Relaxed structures: ZrSSe

In ZrSSe, every Se atom was replaced by O or Po. Each began in the structure of ZrSSe, and the atoms and the lattice relaxed within its symmetry.

ZrSSe (Pmn21), relaxed in r2SCAN+D3(BJ) (our DFT code):
{"group": "Pmn2_1", "cell": {"a": 3.734, "b": 6.453, "c": 12.228}, "sites": [["S", "2a", 0, 0.0937, 0.6132], ["S", "2a", 0, 0.7364, 0.8818], ["Se", "2a", 0, 0.4032, 0.1273], ["Se", "2a", 0, 0.7615, 0.3675], ["Zr", "2a", 0, 0.0666, 0.9988], ["Zr", "2a", 0, 0.4244, 0.4964]]}

ZrSSe (Pmn21), relaxed in rVV10 (our DFT code):
{"group": "Pmn2_1", "cell": {"a": 3.769, "b": 6.51, "c": 12.231}, "sites": [["S", "2a", 0, 0.0947, 0.6146], ["S", "2a", 0, 0.7356, 0.8804], ["Se", "2a", 0, 0.4025, 0.1297], ["Se", "2a", 0, 0.7627, 0.365], ["Zr", "2a", 0, 0.0656, 0.9994], ["Zr", "2a", 0, 0.4252, 0.4958]]}

ZrSSe (Pmn21), relaxed in HSE06+D3(BJ) (our DFT code):
{"group": "Pmn2_1", "cell": {"a": 3.678, "b": 6.36, "c": 11.778}, "sites": [["S", "2a", 0, 0.093, 0.6186], ["S", "2a", 0, 0.7382, 0.8765], ["Se", "2a", 0, 0.4052, 0.1325], ["Se", "2a", 0, 0.7606, 0.3624], ["Zr", "2a", 0, 0.0678, 0.9989], ["Zr", "2a", 0, 0.423, 0.4962]]}

ZrSSe (Pmn21), relaxed in LDA (SIESTA):
{"group": "Pmn2_1", "cell": {"a": 3.667, "b": 6.329, "c": 11.884}, "sites": [["S", "2a", 0, 0.0983, 0.6172], ["S", "2a", 0, 0.731, 0.8778], ["Se", "2a", 0, 0.3981, 0.1327], ["Se", "2a", 0, 0.7661, 0.3621], ["Zr", "2a", 0, 0.0613, 0.9987], ["Zr", "2a", 0, 0.4287, 0.4966]]}

ZrSO (Pnma), relaxed in rVV10 (our DFT code):
{"group": "Pnma", "cell": {"a": 6.17, "b": 3.683, "c": 8.919}, "sites": [["O", "4c", 0.0591, 0.75, 0.904], ["S", "4c", 0.1152, 0.25, 0.641], ["Zr", "4c", 0.2076, 0.25, 0.9412]]}

ZrSO (Pnma), relaxed in r2SCAN+rVV10 (our DFT code):
{"group": "Pnma", "cell": {"a": 6.099, "b": 3.639, "c": 8.841}, "sites": [["O", "4c", 0.0573, 0.75, 0.9039], ["S", "4c", 0.1172, 0.25, 0.6405], ["Zr", "4c", 0.2068, 0.25, 0.9408]]}

ZrSO (Pnma), relaxed in HSE06+D3(BJ) (our DFT code):
{"group": "Pnma", "cell": {"a": 6.036, "b": 3.601, "c": 8.731}, "sites": [["O", "4c", 0.0558, 0.75, 0.9023], ["S", "4c", 0.1184, 0.25, 0.6398], ["Zr", "4c", 0.2068, 0.25, 0.9403]]}

ZrSPo (Pnma), relaxed in rVV10 (our DFT code):
{"group": "Pnma", "cell": {"a": 6.683, "b": 3.868, "c": 13.36}, "sites": [["Po", "4c", 0.0761, 0.75, 0.8495], ["S", "4c", 0.0945, 0.25, 0.6034], ["Zr", "4c", 0.2313, 0.75, 0.4985]]}

ZrSPo (Pnma), relaxed in r2SCAN+rVV10 (our DFT code):
{"group": "Pnma", "cell": {"a": 6.631, "b": 3.862, "c": 13.316}, "sites": [["Po", "4c", 0.0776, 0.75, 0.8526], ["S", "4c", 0.0931, 0.25, 0.6017], ["Zr", "4c", 0.233, 0.75, 0.4991]]}

ZrSPo (Pnma), relaxed in HSE06+D3(BJ) (our DFT code):
{"group": "Pnma", "cell": {"a": 6.484, "b": 3.761, "c": 12.839}, "sites": [["Po", "4c", 0.0773, 0.75, 0.8458], ["S", "4c", 0.0929, 0.25, 0.6069], ["Zr", "4c", 0.2346, 0.75, 0.4981]]}

ZrSPo (Pnma), relaxed in LDA (SIESTA):
{"group": "Pnma", "cell": {"a": 6.461, "b": 3.723, "c": 13.06}, "sites": [["Po", "4c", 0.0742, 0.75, 0.8458], ["S", "4c", 0.0959, 0.25, 0.606], ["Zr", "4c", 0.2314, 0.75, 0.4978]]}
